Computed properties of ZnZrO2Se (P4/mmm)

ZnZrO2Se was modelled from CdTiO2S (P4/mmm; itself made from CdTiO3 by substitution) by replacing S by Se, then replacing Ti by Zr, then replacing Cd by Zn.

We optimised the atoms and lattice with plane-wave PBEsol in Quantum ESPRESSO, keeping the symmetry. For comparison we relaxed it with the machine-learned potential MACE-MPA-0.

Computing times, on virtual CPUs of a shared server
Method | k-points | One run
PBEsol (Quantum ESPRESSO) | 9×9×6 | 2.5 min on 1 CPU
MACE-MPA-0 | n/a | under 1 s on 1 CPU
One run is the wall time to compute the 5-atom cell from scratch, at fixed geometry with those k-points, plus any analysis of its bands, orbitals and charges, which differs between methods.

A machine-learned potential finds that this structure, once disturbed, distorts and gains at least 344 meV per atom. The density of states is a broadened average over interpolated bands, and can be 20% or more from the value at the Fermi level itself.

The crystal is tetragonal (P4/mmm). Its primitive cell in extended XYZ format, in Å:
5
Lattice="3.9685 0 0 0 3.9685 0 0 0 5.6558" pbc="T T T"
O 1.984 0 2.828
O 0 1.984 2.828
Se 1.984 1.984 0
Zr 1.984 1.984 2.828
Zn 0 0 0

Property | PBEsol | MACE-MPA-0
Formation energy (eV/atom) | −1.656 | −1.749
Volume per atom (Å³) | 17.81 | 18.66
Bulk modulus (GPa) | n/a | 94
Density of states at E_F (states/eV per atom) | 0.28 | n/a

It has no band gap in PBEsol, and the states at the Fermi level are mainly O p.

At 0 K, MACE-MPA-0 finds it unstable, with imaginary vibration at the zone centre (down to 235i cm⁻¹).